LaSmRh4Si4 (Cmmm)

This crystal was modelled from SmRh2Si2 (I4/mmm) by replacing 50% of the Sm by La in an ordered pattern.

The geometry is from PBEsol (VASP, 500 eV cutoff) under symmetry constraints. Single-point runs followed with the hybrid HSE06 (our DFT code). Values from the machine-learned potential MACE-MPA-0 follow a separate relaxation.

Computing times, on virtual CPUs of a shared AMD EPYC server
Method | k-points | One run
PBEsol (VASP) | 6×5×6 | not given
HSE06 (our DFT code) | 6×5×6 | 41 min on 12 CPUs
MACE-MPA-0 | n/a | under 1 s on 1 CPU
One run is the wall time to compute the 10-atom cell from scratch, at fixed geometry with those k-points, plus any analysis of its bands, orbitals and charges, which differs between methods.

PBEsol: Without U the 4f levels lie too near the Fermi level. HSE06: An open 4f shell can settle in one of several states, which need not be the lowest. HSE06 tends to make a metal's bands too wide and its moments too large, so a GGA is often nearer to measurement. The density of states is a broadened average over interpolated bands, and can be 20% or more from the value at the Fermi level itself. The spins were started parallel, and another order may lie lower.

{"space_group": "Cmmm (No. 65)", "abc_angstrom": [5.759, 10.157, 5.759], "angles": [90, 90, 90], "sites": [["Si", "4j", 0, 0.1262, 0.5], ["Si", "4i", 0, 0.3729, 0], ["Rh", "8m", 0.25, 0.25, 0.2512], ["La", "2a", 0, 0, 0], ["Sm", "2c", 0, 0.5, 0.5]]}

Property | PBEsol | HSE06 | MACE-MPA-0
Formation energy (eV/atom) | −1.099 | n/a | −1.100
Spin moment per atom (μB) | 0.58 | 0.54 | n/a
Volume per atom (Å³) | 16.84 | n/a | 17.39
Bulk modulus (GPa) | n/a | n/a | 124
Density of states within 0.4 eV of E_F (states/eV per atom) | 1.15 | 0.38 | n/a

It has no band gap in PBEsol, and the states at the Fermi level are mainly Sm f. It has none in HSE06 either. PBEsol in our DFT code has no result, as it didn't converge within the allowed steps. PBEsol+U in our DFT code has no result, as its electronic state failed the program's own checks.

At 0 K, MACE-MPA-0 finds no imaginary vibration in a supercell of 80 atoms.